Relaxed structures: TaN

One point defect at a time was put into TaN: N vacancy; Ta vacancy. The perfect cell has 36 atoms. Its lattice was held, and the atoms relaxed.

A neutral N vacancy in TaN (P-6m2), 36-atom cell, relaxed in PBE (VASP):
{"group": "R3m", "cell": {"a": 8.856, "c": 17.399}, "sites": [["N", "3a", 0, 0, 0.1113], ["N", "3a", 0, 0, 0.2777], ["N", "3a", 0, 0, 0.4443], ["N", "3a", 0, 0, 0.6106], ["N", "3a", 0, 0, 0.945], ["N", "18c", 0.0004, 0.3336, 0.4445], ["N", "18c", 0.0005, 0.3337, 0.9444], ["Ta", "9b", 0.2217, 0.4435, 0.8611], ["Ta", "9b", 0.2218, 0.4436, 0.3606], ["Ta", "9b", 0.2219, 0.4439, 0.6945], ["Ta", "9b", 0.222, 0.444, 0.5281], ["Ta", "9b", 0.2221, 0.4442, 0.028], ["Ta", "9b", 0.2221, 0.4442, 0.1943]]}
